Relaxed structures: Ru2IrCuAl2

In Ru2IrCuAl2, every Ru atom was replaced by Mo, Ag or W. Each began in the structure of Ru2IrCuAl2, and the atoms and the lattice relaxed within its symmetry.

Ru2IrCuAl2 (F222), relaxed in SCAN+rVV10 (VASP):
{"group": "F222", "cell": {"a": 4.82, "b": 7.42, "c": 9.285}, "sites": [["Al", "8h", 0.25, 0.25, 0.1116], ["Cu", "4a", 0, 0, 0], ["Ir", "4b", 0, 0, 0.5], ["Ru", "8i", 0.25, 0.0906, 0.75]]}

Ru2IrCuAl2 (F222), relaxed in r2SCAN+SOC (our DFT code):
{"group": "F222", "cell": {"a": 4.883, "b": 7.317, "c": 9.533}, "sites": [["Al", "8h", 0.25, 0.25, 0.1164], ["Cu", "4a", 0, 0, 0], ["Ir", "4b", 0, 0, 0.5], ["Ru", "8i", 0.25, 0.0893, 0.75]]}

Ru2IrCuAl2 (F222), relaxed in HSE06 (our DFT code):
{"group": "F222", "cell": {"a": 4.904, "b": 7.134, "c": 9.726}, "sites": [["Al", "8h", 0.25, 0.25, 0.1184], ["Cu", "4a", 0, 0, 0], ["Ir", "4b", 0, 0, 0.5], ["Ru", "8i", 0.25, 0.0919, 0.75]]}

Ru2IrCuAl2 (F222), relaxed in vdW-DF-cx (SIESTA):
{"group": "F222", "cell": {"a": 4.897, "b": 7.397, "c": 9.485}, "sites": [["Al", "8h", 0.25, 0.25, 0.1153], ["Cu", "4a", 0, 0, 0], ["Ir", "4b", 0, 0, 0.5], ["Ru", "8i", 0.25, 0.0883, 0.75]]}

Mo2IrCuAl2 (F222), relaxed in r2SCAN+SOC (our DFT code):
{"group": "F222", "cell": {"a": 4.925, "b": 7.803, "c": 9.266}, "sites": [["Al", "8h", 0.25, 0.25, 0.1065], ["Cu", "4a", 0, 0, 0], ["Ir", "4b", 0, 0, 0.5], ["Mo", "8i", 0.25, 0.0921, 0.75]]}

Mo2IrCuAl2 (F222), relaxed in HSE06 (our DFT code):
{"group": "F222", "cell": {"a": 4.928, "b": 7.701, "c": 9.32}, "sites": [["Al", "8h", 0.25, 0.25, 0.1082], ["Cu", "4a", 0, 0, 0], ["Ir", "4b", 0, 0, 0.5], ["Mo", "8i", 0.25, 0.0915, 0.75]]}

Mo2IrCuAl2 (F222), relaxed in vdW-DF-cx (SIESTA):
{"group": "F222", "cell": {"a": 4.931, "b": 7.874, "c": 9.218}, "sites": [["Al", "8h", 0.25, 0.25, 0.106], ["Cu", "4a", 0, 0, 0], ["Ir", "4b", 0, 0, 0.5], ["Mo", "8i", 0.25, 0.0934, 0.75]]}

Ag2IrCuAl2 (F222), unstable to distortion according to a learned potential, relaxed in r2SCAN+SOC (our DFT code) (doubtful: this method may have relaxed the cell to another structure than the given one):
{"group": "F222", "cell": {"a": 5.44, "b": 8.015, "c": 9.651}, "sites": [["Ag", "8i", 0.25, 0.0038, 0.75], ["Al", "8h", 0.25, 0.25, 0.0459], ["Cu", "4a", 0, 0, 0], ["Ir", "4b", 0, 0, 0.5]]}

Ag2IrCuAl2 (F222), unstable to distortion according to a learned potential, relaxed in HSE06 (our DFT code):
{"group": "F222", "cell": {"a": 5.403, "b": 7.912, "c": 9.592}, "sites": [["Ag", "8i", 0.25, 0.0542, 0.75], ["Al", "8h", 0.25, 0.25, 0.0541], ["Cu", "4a", 0, 0, 0], ["Ir", "4b", 0, 0, 0.5]]}

Ag2IrCuAl2 (F222), unstable to distortion according to a learned potential, relaxed in vdW-DF-cx (SIESTA):
{"group": "F222", "cell": {"a": 5.208, "b": 7.802, "c": 9.531}, "sites": [["Ag", "8i", 0.25, 0.0717, 0.75], ["Al", "8h", 0.25, 0.25, 0.0914], ["Cu", "4a", 0, 0, 0], ["Ir", "4b", 0, 0, 0.5]]}

W2IrCuAl2 (F222), relaxed in SCAN+rVV10 (VASP):
{"group": "F222", "cell": {"a": 4.845, "b": 7.888, "c": 9.127}, "sites": [["Al", "8h", 0.25, 0.25, 0.1024], ["Cu", "4a", 0, 0, 0], ["Ir", "4b", 0, 0, 0.5], ["W", "8i", 0.25, 0.0869, 0.75]]}

W2IrCuAl2 (F222), relaxed in r2SCAN+SOC (our DFT code):
{"group": "F222", "cell": {"a": 4.892, "b": 7.878, "c": 9.284}, "sites": [["Al", "8h", 0.25, 0.25, 0.1072], ["Cu", "4a", 0, 0, 0], ["Ir", "4b", 0, 0, 0.5], ["W", "8i", 0.25, 0.086, 0.75]]}

W2IrCuAl2 (F222), relaxed in HSE06 (our DFT code):
{"group": "F222", "cell": {"a": 4.893, "b": 7.821, "c": 9.327}, "sites": [["Al", "8h", 0.25, 0.25, 0.1082], ["Cu", "4a", 0, 0, 0], ["Ir", "4b", 0, 0, 0.5], ["W", "8i", 0.25, 0.0853, 0.75]]}

W2IrCuAl2 (F222), relaxed in vdW-DF-cx (SIESTA):
{"group": "F222", "cell": {"a": 4.903, "b": 7.94, "c": 9.26}, "sites": [["Al", "8h", 0.25, 0.25, 0.1063], ["Cu", "4a", 0, 0, 0], ["Ir", "4b", 0, 0, 0.5], ["W", "8i", 0.25, 0.0878, 0.75]]}

Ag2IrCuAl2 (F222), held on the lattice of Ru2IrCuAl2, relaxed in PBEsol (our DFT code):
{"group": "F222", "cell": {"a": 4.865, "b": 7.362, "c": 9.411}, "sites": [["Ag", "8i", 0.25, 0.0747, 0.75], ["Al", "8h", 0.25, 0.25, 0.1067], ["Cu", "4a", 0, 0, 0], ["Ir", "4b", 0, 0, 0.5]]}

Ag2IrCuAl2 (F222), held on the lattice of Ru2IrCuAl2, relaxed in r2SCAN+SOC (our DFT code):
{"group": "F222", "cell": {"a": 4.883, "b": 7.317, "c": 9.534}, "sites": [["Ag", "8i", 0.25, 0.0735, 0.75], ["Al", "8h", 0.25, 0.25, 0.1071], ["Cu", "4a", 0, 0, 0], ["Ir", "4b", 0, 0, 0.5]]}

Ag2IrCuAl2 (F222), held on the lattice of Ru2IrCuAl2, relaxed in HSE06 (our DFT code):
{"group": "F222", "cell": {"a": 4.903, "b": 7.136, "c": 9.723}, "sites": [["Ag", "8i", 0.25, 0.0702, 0.75], ["Al", "8h", 0.25, 0.25, 0.1091], ["Cu", "4a", 0, 0, 0], ["Ir", "4b", 0, 0, 0.5]]}

Ag2IrCuAl2 (F222), held on the lattice of Ru2IrCuAl2, relaxed in vdW-DF-cx (SIESTA):
{"group": "F222", "cell": {"a": 4.897, "b": 7.397, "c": 9.485}, "sites": [["Ag", "8i", 0.25, 0.0753, 0.75], ["Al", "8h", 0.25, 0.25, 0.1073], ["Cu", "4a", 0, 0, 0], ["Ir", "4b", 0, 0, 0.5]]}
